Relaxed structures: TiSnPt2S8

In TiSnPt2S8, every Ti atom was replaced by Zr, Mo or Hf. Each began in the structure of TiSnPt2S8, and the atoms and the lattice relaxed within its symmetry.

HfSnPt2S8 (C2/m), relaxed in PBE (VASP):
{"group": "C2/m", "cell": {"a": 12.131, "b": 7.242, "c": 7.392, "beta": 124.51}, "sites": [["Hf", "2d", 0, 0.5, 0.5], ["Pt", "4f", 0.25, 0.25, 0.5], ["S", "4i", 0.244, 0, 0.2759], ["S", "4i", 0.2455, 0, 0.7094], ["S", "8j", 0.0072, 0.2502, 0.2613], ["Sn", "2b", 0, 0.5, 0]]}

HfSnPt2S8 (C2/m), held on the lattice of TiSnPt2S8, relaxed in PBE (VASP):
{"group": "C2/m", "cell": {"a": 11.871, "b": 7.211, "c": 7.235, "beta": 123.18}, "sites": [["Hf", "2d", 0, 0.5, 0.5], ["Pt", "4f", 0.25, 0.25, 0.5], ["S", "4i", 0.2436, 0, 0.2708], ["S", "4i", 0.244, 0, 0.7136], ["S", "8j", 0.0065, 0.2468, 0.2606], ["Sn", "2b", 0, 0.5, 0]]}
